Relaxed structures: MoIr4Cu3Al4

Films of MoIr4Cu3Al4 with (100) faces were cut to different thicknesses. Each has the bulk's composition, and bare surfaces. Indices refer to the conventional cell of the ordered crystal (C2). The in-plane lattice was held at the bulk's, and all atoms relaxed.

The (100) surface of MoIr4Cu3Al4 (C2), 4.1 Å film, relaxed in r2SCAN:
12
Lattice="8.709 0 0 0 4.6429 0 0 0 15.7679" pbc="T T F"
Al 0.074 0.094 6.489
Cu 2.285 3.58 6.524
Ir 4.425 1.924 6.601
Ir 6.562 3.593 6.681
Al 6.718 1.317 7.826
Al 2.31 1.317 7.942
Cu 0.159 2.512 7.884
Mo 4.514 4.329 7.884
Ir 2.466 3.593 9.087
Ir 4.602 1.924 9.167
Cu 6.743 3.58 9.244
Al 0.244 0.094 9.279

The (100) surface of MoIr4Cu3Al4 (C2), 4.1 Å film, relaxed in PBEsol:
12
Lattice="8.6783 0 0 0 4.6313 0 0 0 15.7679" pbc="T T F"
Al 0.087 0.089 6.472
Cu 2.315 3.568 6.504
Ir 4.425 1.934 6.602
Ir 6.55 3.576 6.709
Al 2.297 1.307 7.915
Al 6.699 1.307 7.853
Cu 0.159 2.512 7.884
Mo 4.498 4.327 7.884
Ir 2.446 3.576 9.059
Ir 4.571 1.934 9.166
Al 0.231 0.089 9.296
Cu 6.681 3.568 9.264

The (100) surface of MoIr4Cu3Al4 (C2), 8.1 Å film, relaxed in r2SCAN:
24
Lattice="8.709 0 0 0 4.6429 0 0 0 19.8306" pbc="T T F"
Al 0.126 0.188 6.472
Ir 4.447 1.88 6.546
Cu 2.329 3.626 6.688
Ir 6.632 3.654 6.707
Al 6.652 1.349 7.79
Cu 0.188 2.543 7.758
Al 2.399 1.311 7.912
Mo 4.549 4.166 7.92
Al 0.197 0.272 9.207
Ir 4.568 1.874 9.271
Cu 6.825 3.489 9.294
Ir 2.214 3.505 9.379
Cu 2.362 1.167 10.537
Ir 6.973 1.183 10.452
Al 0.281 2.594 10.623
Ir 4.619 4.196 10.559
Mo 4.638 1.845 11.911
Al 6.788 3.632 11.919
Al 2.535 3.67 12.04
Cu 0.29 0.222 12.073
Ir 2.555 1.332 13.124
Cu 6.858 1.305 13.142
Ir 4.74 4.202 13.284
Al 0.352 2.51 13.359

The (100) surface of MoIr4Cu3Al4 (C2), 8.1 Å film, relaxed in PBEsol:
24
Lattice="8.6783 0 0 0 4.6313 0 0 0 19.8306" pbc="T T F"
Al 0.133 0.167 6.455
Ir 4.447 1.902 6.562
Cu 2.345 3.606 6.69
Ir 6.61 3.62 6.72
Al 6.644 1.331 7.805
Cu 0.194 2.538 7.763
Al 2.387 1.3 7.907
Mo 4.537 4.194 7.926
Al 0.192 0.259 9.21
Ir 4.555 1.896 9.277
Cu 6.786 3.481 9.299
Ir 2.224 3.494 9.368
Cu 2.369 1.165 10.532
Ir 6.931 1.179 10.462
Al 0.284 2.574 10.621
Ir 4.599 4.212 10.554
Mo 4.618 1.879 11.905
Al 6.767 3.615 11.923
Al 2.51 3.646 12.025
Cu 0.282 0.222 12.067
Ir 2.545 1.304 13.111
Cu 6.81 1.291 13.141
Ir 4.707 4.218 13.268
Al 0.344 2.483 13.376

The (100) surface of MoIr4Cu3Al4 (C2), 12.2 Å film, relaxed in r2SCAN:
36
Lattice="8.709 0 0 0 4.6429 0 0 0 23.8933" pbc="T T F"
Al 0.102 0.193 6.469
Ir 4.407 1.876 6.541
Cu 2.296 3.635 6.665
Ir 6.606 3.653 6.696
Al 6.637 1.352 7.799
Cu 0.161 2.557 7.769
Al 2.372 1.323 7.946
Mo 4.528 4.163 7.89
Al 0.169 0.287 9.211
Ir 4.574 1.876 9.246
Ir 2.216 3.542 9.338
Cu 6.808 3.504 9.285
Ir 6.942 1.211 10.526
Ir 4.586 4.21 10.544
Cu 2.401 1.204 10.641
Al 0.287 2.598 10.583
Cu 0.319 0.215 11.947
Mo 4.673 1.779 11.947
Al 6.784 3.604 11.903
Al 2.563 3.604 11.99
Cu 6.946 1.204 13.253
Al 0.35 2.598 13.31
Ir 4.761 4.21 13.349
Ir 2.404 1.211 13.367
Ir 4.772 1.876 14.647
Cu 2.538 3.504 14.609
Ir 7.13 3.542 14.556
Al 0.468 0.287 14.683
Al 6.974 1.323 15.947
Mo 4.818 4.163 16.003
Al 2.71 1.352 16.095
Cu 0.476 2.557 16.125
Cu 7.051 3.635 17.228
Ir 2.74 3.653 17.198
Al 0.535 0.193 17.424
Ir 4.939 1.876 17.352

The (100) surface of MoIr4Cu3Al4 (C2), 12.2 Å film, relaxed in PBEsol:
36
Lattice="8.6783 0 0 0 4.6313 0 0 0 23.8933" pbc="T T F"
Al 0.11 0.168 6.454
Ir 4.41 1.892 6.567
Cu 2.314 3.61 6.67
Ir 6.582 3.617 6.712
Al 6.631 1.334 7.819
Cu 0.171 2.551 7.777
Al 2.364 1.311 7.949
Mo 4.518 4.194 7.898
Al 0.17 0.274 9.214
Ir 4.564 1.892 9.267
Ir 2.232 3.532 9.331
Cu 6.771 3.495 9.29
Ir 6.909 1.203 10.538
Ir 4.571 4.222 10.55
Cu 2.404 1.199 10.643
Al 0.294 2.583 10.581
Cu 0.318 0.217 11.947
Mo 4.657 1.811 11.947
Al 6.765 3.589 11.907
Al 2.548 3.589 11.986
Cu 6.91 1.199 13.25
Al 0.341 2.583 13.312
Ir 4.742 4.222 13.344
Ir 2.405 1.203 13.355
Ir 4.749 1.892 14.626
Cu 2.542 3.495 14.603
Ir 7.081 3.532 14.563
Al 0.465 0.274 14.679
Al 6.949 1.311 15.945
Mo 4.796 4.194 15.995
Al 2.682 1.334 16.074
Cu 0.464 2.551 16.117
Ir 2.732 3.617 17.182
Cu 6.999 3.61 17.223
Ir 4.903 1.892 17.327
Al 0.525 0.168 17.439
